Ba2SrV2O8 (R-3m)

This crystal was derived from Ba3V2O8 (R-3m) by replacing 33.3% of the Ba by Sr in an ordered pattern.

How was it computed?
Our DFT code relaxed the cell in HSE06, with our DFT code's soft PAW datasets, plane waves to 420 eV, Gaussian smearing of 0.02 eV. A copy was also relaxed with r2SCAN (our DFT code) and the machine-learned potential PET-MAD-S 1.6.

Computing times, on virtual CPUs of a shared AMD EPYC server
Method | k-points | One run
HSE06 (our DFT code) | 5×5×5 | 46 s on 4 CPUs
r2SCAN (our DFT code) | 5×5×5 | 30 s on 1 CPU
OFR2 (VASP) | 5×5×5 | not given
revTPSS (VASP) | 5×5×5 | not given
revPBE0 (our DFT code) | 3×3×3 | 52 s on 1 CPU
HSE06+BSE (VASP) | 4×4×4 | not given
PET-MAD-S 1.6 | n/a | under 1 s on 1 CPU
One run is the wall time to compute the 13-atom cell from scratch, at fixed geometry with those k-points, plus any analysis of its bands, orbitals and charges, which differs between methods. Semilocal runs correct the energies, forces and stresses of revPBE0 (our DFT code) for a coarse k-mesh, and a single run's time leaves them out. The time of a method with +BSE in its name includes its semilocal bands and screening, but not the run whose gap it borrows.

Where are the atoms?
{"space_group": "R-3m (No. 166, hexagonal axes)", "abc_angstrom": [5.761, 5.761, 20.952], "angles": [90, 90, 120], "sites": [["O", "6c", 0, 0, 0.324], ["O", "18h", 0.1716, 0.3433, 0.097], ["V", "6c", 0, 0, 0.4037], ["Sr", "3a", 0, 0, 0], ["Ba", "6c", 0, 0, 0.2034]]}

What does the calculation predict?
Property | Method and value
Band gap (eV) | HSE06 gives 5.48, r2SCAN gives 4.18
Formation energy (eV/atom) | HSE06 gives −2.961, r2SCAN gives −3.124
Volume per atom (Å³) | HSE06 gives 15.44, r2SCAN gives 15.41, PET-MAD-S 1.6 gives 15.37
Bulk modulus (GPa) | PET-MAD-S 1.6 gives 79
Harmonic-mean electron mass (m_e) | r2SCAN gives 2.033

In HSE06 the gap is indirect. Excitons were added by the Bethe-Salpeter equation (HSE06+BSE, in VASP), on PBEsol bands moved rigidly to the gap of HSE06. In tests, such excitons' binding energies lay up to 35% above those of published calculations. The ions are held still. In a polar crystal their screening weakens the real binding, at times severalfold if it is well under 1 eV. The equation's k-mesh and limited bands can put its refractive index 5% off, or 10% near the absorption edge. HSE06's gap is often 1 to 3 eV too narrow in a wide-gap crystal, and about 1 eV in a thin film, which puts the excitons too low by as much, and an index up to 15% too high. In HSE06+BSE, the lowest direct exciton's binding energy is 1.99 eV, the lowest bright exciton's energy is 3.77 eV and the mean refractive index at 589 nm is 1.99. The binding energy counts from the smallest direct gap, and that exciton is dark or weak.

What has been measured?
The measured lattice constant a is 5.7362 Å (Azdouz et al., 2010), while HSE06 gives 5.761 Å. The measured lattice constant c is 20.9041 Å (Azdouz et al., 2010), while HSE06 gives 20.952 Å.

What is known of its stability?
At 0 K, HSE06 finds it unstable, with imaginary vibration at the zone centre (down to 37i cm⁻¹).